Relaxed structures: Fe2Pd12ZnHg

In Fe2Pd12ZnHg, the spins of the Fe atoms were started parallel, alternating in sign from one plane of Fe to the next, or absent. Indices refer to the conventional cell of the ordered crystal (I4/mmm). On the tetragonal axes of the simpler crystal in which Hg and Zn aren't told apart, (101) is of the type {111}. The atoms, the lattice and the sizes of the moments relaxed in each state.

Fe2Pd12ZnHg (I4/mmm), spins ferromagnetic, relaxed in PBEsol (VASP):
{"group": "I4/mmm", "cell": {"a": 5.486, "c": 15.397}, "sites": [["Fe", "4e", 0, 0, 0.2493], ["Hg", "2a", 0, 0, 0], ["Pd", "4c", 0, 0.5, 0], ["Pd", "4d", 0, 0.5, 0.25], ["Pd", "16m", 0.2466, 0.2466, 0.3701], ["Zn", "2b", 0, 0, 0.5]]}

Fe2Pd12ZnHg (I4/mmm), spins alternating (101) planes, relaxed in PBEsol (VASP):
{"group": "I4/mmm", "cell": {"a": 5.476, "c": 15.471}, "sites": [["Fe", "4e", 0, 0, 0.2507], ["Hg", "2b", 0, 0, 0.5], ["Pd", "4c", 0, 0.5, 0], ["Pd", "4d", 0, 0.5, 0.25], ["Pd", "16m", 0.2467, 0.2467, 0.1296], ["Zn", "2a", 0, 0, 0]]}

Fe2Pd12ZnHg (I4/mmm), no spin, relaxed in PBEsol (VASP):
{"group": "I4/mmm", "cell": {"a": 5.437, "c": 15.427}, "sites": [["Fe", "4e", 0, 0, 0.2497], ["Hg", "2a", 0, 0, 0], ["Pd", "4c", 0, 0.5, 0], ["Pd", "4d", 0, 0.5, 0.25], ["Pd", "16m", 0.2467, 0.2467, 0.3687], ["Zn", "2b", 0, 0, 0.5]]}
